BaSrMgLaTe4 (P2/m)

This crystal was derived from Ba2CaLaTe4 (P2/m) by replacing 50% of the Ba by Sr in an ordered pattern, then replacing Ca by Mg.

Method
r2SCAN: meta-GGA DFT (our DFT code), gave the structure
PBEsol: plane-wave DFT (our DFT code), relaxed for itself
PET-OMat-S: machine-learned potential, relaxed for itself

Computing times, on virtual CPUs of a shared AMD EPYC server
Method | k-points | One run
r2SCAN (our DFT code) | 5×9×5 | 1.7 min on 1 CPU
PBEsol (our DFT code) | 5×9×5 | 67 s on 1 CPU
MS0 (VASP) | 5×9×5 | not given
r2SCAN+D4+SOC (our DFT code) | 5×9×5 | 79 s on 8 CPUs
HISS (our DFT code) | 4×7×4 | 57 s on 6 CPUs
HSE06 (our DFT code) | 4×7×4 | 65 s on 6 CPUs
PET-OMat-S | n/a | under 1 s on 1 CPU
One run is the wall time to compute the 8-atom cell from scratch, at fixed geometry with those k-points, plus any analysis of its bands, orbitals and charges, which differs between methods.

The density of states is a broadened average over interpolated bands, and can be 20% or more from the value at the Fermi level itself.

Structure
Monoclinic, P2/m (No. 10), with a = 8.059 Å, b = 4.575 Å, c = 8.069 Å, β = 109.3°
Mg 1f (0, 1/2, 1/2)
Te 2m (0.221, 0, 0.716), 2n (0.239, 1/2, 0.268)
Sr 1a (0, 0, 0)
Ba 1e (1/2, 1/2, 0)
La 1g (1/2, 0, 1/2)

Stability
At 0 K, PET-OMat-S finds no imaginary vibration in a supercell of 64 atoms.

Properties
Property | r2SCAN | PBEsol | PET-OMat-S
Formation energy (eV/atom) | −1.675 | −1.432 | −1.426
Volume per atom (Å³) | 35.10 | 33.59 | 35.34
Bulk modulus (GPa) | 41 | 43 | 37
Density of states at E_F (states/eV per atom) | 0.37 | 0.36 | n/a
Shear modulus (GPa) | 22 | 21 | 19
Debye temperature from elasticity (K) | 204 | 201 | 190

It has no band gap in r2SCAN. It has none in HISS or HSE06 either.